Relaxed structures: NaYIn2I6

In NaYIn2I6, every I atom was replaced by Cl or Br. Each began in the structure of NaYIn2I6, and the atoms and the lattice relaxed within its symmetry.

NaYIn2I6 (R3), relaxed in LDA (GPAW):
{"group": "R3", "cell": {"a": 8.166, "c": 20.023}, "sites": [["I", "9b", 0.0027, 0.3992, 0.242], ["I", "9b", 0.0607, 0.6984, 0.0711], ["In", "3a", 0, 0, 0.2867], ["In", "3a", 0, 0, 0.7994], ["Na", "3a", 0, 0, 0.0038], ["Y", "3a", 0, 0, 0.4955]]}

NaYIn2I6 (R3), relaxed in r2SCAN+rVV10 (our DFT code):
{"group": "R3", "cell": {"a": 8.37, "c": 20.446}, "sites": [["I", "9b", 0.0237, 0.6193, 0.2598], ["I", "9b", 0.072, 0.3359, 0.091], ["In", "3a", 0, 0, 0.2061], ["In", "3a", 0, 0, 0.7152], ["Na", "3a", 0, 0, 0.9981], ["Y", "3a", 0, 0, 0.5037]]}

NaYIn2Cl6 (R3), relaxed in LDA (GPAW):
{"group": "R3", "cell": {"a": 7.324, "c": 17.149}, "sites": [["Cl", "9b", 0.004, 0.4222, 0.7547], ["Cl", "9b", 0.0304, 0.6059, 0.2586], ["In", "3a", 0, 0, 0.2197], ["In", "3a", 0, 0, 0.7266], ["Na", "3a", 0, 0, 0.9918], ["Y", "3a", 0, 0, 0.4973]]}

NaYIn2Br6 (R3), relaxed in LDA (GPAW):
{"group": "R3", "cell": {"a": 7.688, "c": 18.237}, "sites": [["Br", "9b", 0.0011, 0.4117, 0.7558], ["Br", "9b", 0.0306, 0.6181, 0.2605], ["In", "3a", 0, 0, 0.2116], ["In", "3a", 0, 0, 0.7222], ["Na", "3a", 0, 0, 0.9929], ["Y", "3a", 0, 0, 0.5001]]}

NaYIn2Br6 (R3), relaxed in r2SCAN+rVV10 (our DFT code):
{"group": "R3", "cell": {"a": 7.84, "c": 18.699}, "sites": [["Br", "9b", 0.0003, 0.4181, 0.7552], ["Br", "9b", 0.0243, 0.6028, 0.2577], ["In", "3a", 0, 0, 0.2177], ["In", "3a", 0, 0, 0.7238], ["Na", "3a", 0, 0, 0.9953], ["Y", "3a", 0, 0, 0.4999]]}
